Relaxed structures: SrCa3Zn2

Films of SrCa3Zn2 with (110) faces were cut to different thicknesses. Each has the bulk's composition, and bare surfaces. The in-plane lattice was held at the bulk's, and all atoms relaxed.

The (110) surface of SrCa3Zn2 (P4mm), 5.3 Å film, relaxed in r2SCAN:
12
Lattice="13.5095 0 0 0 5.3307 0 0 0 15.6298" pbc="T T F"
Sr 0.003 2.665 6.311
Ca 3.174 0 6.522
Ca 6.808 0 6.498
Ca 9.672 2.665 6.475
Zn 5.007 2.665 6.722
Zn 11.491 0 6.821
Zn 11.491 2.665 8.809
Zn 5.007 0 8.908
Ca 3.174 2.665 9.107
Ca 6.808 2.665 9.132
Ca 9.672 0 9.155
Sr 0.003 0 9.319

The (110) surface of SrCa3Zn2 (P4mm), 5.3 Å film, relaxed in PBEsol:
12
Lattice="13.2174 0 0 0 5.2596 0 0 0 15.6298" pbc="T T F"
Sr 0.02 2.63 6.327
Ca 3.085 0 6.527
Ca 6.673 0 6.501
Ca 9.448 2.63 6.478
Zn 11.248 0 6.849
Zn 4.899 2.63 6.753
Zn 11.248 2.63 8.781
Zn 4.899 0 8.877
Ca 3.085 2.63 9.103
Ca 6.673 2.63 9.129
Ca 9.448 0 9.152
Sr 0.02 0 9.303

The (110) surface of SrCa3Zn2 (P4mm), 7.9 Å film, relaxed in r2SCAN:
18
Lattice="13.5095 0 0 0 5.3307 0 0 0 18.2595" pbc="T T F"
Sr 13.469 2.665 6.239
Ca 3.213 0 6.552
Ca 6.796 0 6.551
Zn 11.452 0 6.629
Ca 9.738 2.665 6.572
Zn 4.989 2.665 6.674
Zn 4.976 0 9.13
Ca 9.742 0 9.13
Sr 13.493 0 9.13
Ca 3.141 2.665 9.13
Ca 6.779 2.665 9.13
Zn 11.55 2.665 9.13
Zn 11.452 0 11.63
Zn 4.989 2.665 11.586
Ca 3.213 0 11.708
Ca 6.796 0 11.709
Ca 9.738 2.665 11.687
Sr 13.469 2.665 12.021

The (110) surface of SrCa3Zn2 (P4mm), 7.9 Å film, relaxed in PBEsol:
18
Lattice="13.2174 0 0 0 5.2596 0 0 0 18.2595" pbc="T T F"
Sr 13.189 2.63 6.284
Ca 3.125 0 6.578
Ca 6.651 0 6.577
Ca 9.522 2.63 6.593
Zn 11.219 0 6.682
Zn 4.872 2.63 6.717
Sr 0.013 0 9.13
Zn 4.862 0 9.13
Ca 9.515 0 9.13
Ca 3.045 2.63 9.13
Ca 6.651 2.63 9.13
Zn 11.311 2.63 9.13
Zn 4.872 2.63 11.543
Zn 11.219 0 11.577
Ca 3.125 0 11.681
Ca 6.651 0 11.682
Ca 9.522 2.63 11.666
Sr 13.189 2.63 11.976

The (110) surface of SrCa3Zn2 (P4mm), 10.5 Å film, relaxed in r2SCAN:
24
Lattice="13.5095 0 0 0 5.3307 0 0 0 20.8893" pbc="T T F"
Sr 13.438 2.665 6.152
Ca 3.232 0 6.482
Ca 9.674 2.665 6.526
Ca 6.818 0 6.575
Zn 11.395 0 6.648
Zn 5.038 2.665 6.7
Zn 11.563 2.665 8.89
Zn 4.942 0 9.025
Sr 13.49 0 9.068
Ca 3.182 2.665 9.138
Ca 9.81 0 9.198
Ca 6.749 2.665 9.194
Ca 6.749 0 11.695
Ca 9.81 2.665 11.691
Ca 3.182 0 11.752
Sr 13.49 2.665 11.821
Zn 4.942 2.665 11.865
Zn 11.563 0 11.999
Zn 5.038 0 14.189
Zn 11.395 2.665 14.242
Ca 6.818 2.665 14.315
Ca 9.674 0 14.363
Ca 3.232 2.665 14.407
Sr 13.438 0 14.737

The (110) surface of SrCa3Zn2 (P4mm), 10.5 Å film, relaxed in PBEsol:
24
Lattice="13.2174 0 0 0 5.2596 0 0 0 20.8893" pbc="T T F"
Sr 13.161 2.63 6.219
Ca 3.145 0 6.53
Ca 6.674 0 6.613
Ca 9.461 2.63 6.564
Zn 11.163 0 6.706
Zn 4.92 2.63 6.757
Zn 11.316 2.63 8.918
Zn 4.835 0 9.044
Sr 0.002 0 9.093
Ca 9.579 0 9.213
Ca 3.088 2.63 9.156
Ca 6.622 2.63 9.208
Ca 3.088 0 11.733
Ca 6.622 0 11.681
Ca 9.579 2.63 11.677
Sr 0.002 2.63 11.796
Zn 4.835 2.63 11.845
Zn 11.316 0 11.971
Zn 4.92 0 14.133
Zn 11.163 2.63 14.183
Ca 9.461 0 14.326
Ca 6.674 2.63 14.276
Ca 3.145 2.63 14.36
Sr 13.161 0 14.67
